Relaxed structures: InSiTe3

In InSiTe3, every In atom was replaced by Al or Tl. Each began in the structure of InSiTe3, and the atoms and the lattice relaxed within its symmetry.

InSiTe3 (P-31m), relaxed in LDA (VASP):
{"group": "P-31m", "cell": {"a": 6.998, "c": 6.939}, "sites": [["In", "2c", "1/3", "2/3", 0], ["Si", "2e", 0, 0, 0.166], ["Te", "6k", 0, 0.342, 0.273]]}

InSiTe3 (P-31m), relaxed in vdW-DF-cx (SIESTA):
{"group": "P-31m", "cell": {"a": 7.099, "c": 7.023}, "sites": [["In", "2c", "1/3", "2/3", 0], ["Si", "2e", 0, 0, 0.1658], ["Te", "6k", 0, 0.3412, 0.2743]]}

AlSiTe3 (P-31m), relaxed in r2SCAN+rVV10 (our DFT code):
{"group": "P-31m", "cell": {"a": 6.863, "c": 7.149}, "sites": [["Al", "2c", "1/3", "2/3", 0], ["Si", "2e", 0, 0, 0.1595], ["Te", "6k", 0, 0.3542, 0.2475]]}

AlSiTe3 (P-31m), relaxed in rVV10 (our DFT code):
{"group": "P-31m", "cell": {"a": 6.967, "c": 7.118}, "sites": [["Al", "2c", "1/3", "2/3", 0], ["Si", "2e", 0, 0, 0.1622], ["Te", "6k", 0, 0.3542, 0.2534]]}

AlSiTe3 (P-31m), relaxed in LDA (VASP):
{"group": "P-31m", "cell": {"a": 6.791, "c": 6.968}, "sites": [["Al", "2c", "1/3", "2/3", 0], ["Si", "2e", 0, 0, 0.1633], ["Te", "6k", 0, 0.3573, 0.2539]]}

TlSiTe3 (P-31m), relaxed in rVV10 (our DFT code):
{"group": "P-31m", "cell": {"a": 7.347, "c": 6.979}, "sites": [["Si", "2e", 0, 0, 0.1705], ["Te", "6k", 0, 0.3267, 0.2939], ["Tl", "2c", "1/3", "2/3", 0]]}

TlSiTe3 (P-31m), relaxed in LDA (VASP):
{"group": "P-31m", "cell": {"a": 7.11, "c": 6.697}, "sites": [["Si", "2e", 0, 0, 0.1741], ["Te", "6k", 0, 0.333, 0.298], ["Tl", "2c", "1/3", "2/3", 0]]}

TlSiTe3 (P-31m), relaxed in vdW-DF-cx (SIESTA):
{"group": "P-31m", "cell": {"a": 7.219, "c": 6.845}, "sites": [["Si", "2e", 0, 0, 0.1728], ["Te", "6k", 0, 0.3314, 0.2976], ["Tl", "2c", "1/3", "2/3", 0]]}

AlSiTe3 (P-31m), held on the lattice of InSiTe3, relaxed in r2SCAN+rVV10 (our DFT code):
{"group": "P-31m", "cell": {"a": 7.077, "c": 7.211}, "sites": [["Al", "2c", "1/3", "2/3", 0], ["Si", "2e", 0, 0, 0.1587], ["Te", "6k", 0, 0.3497, 0.2416]]}

AlSiTe3 (P-31m), held on the lattice of InSiTe3, relaxed in rVV10 (our DFT code):
{"group": "P-31m", "cell": {"a": 7.21, "c": 7.152}, "sites": [["Al", "2c", "1/3", "2/3", 0], ["Si", "2e", 0, 0, 0.1621], ["Te", "6k", 0, 0.3492, 0.2486]]}

AlSiTe3 (P-31m), held on the lattice of InSiTe3, relaxed in LDA (VASP):
{"group": "P-31m", "cell": {"a": 6.998, "c": 6.936}, "sites": [["Al", "2c", "1/3", "2/3", 0], ["Si", "2e", 0, 0, 0.1645], ["Te", "6k", 0, 0.3528, 0.2502]]}
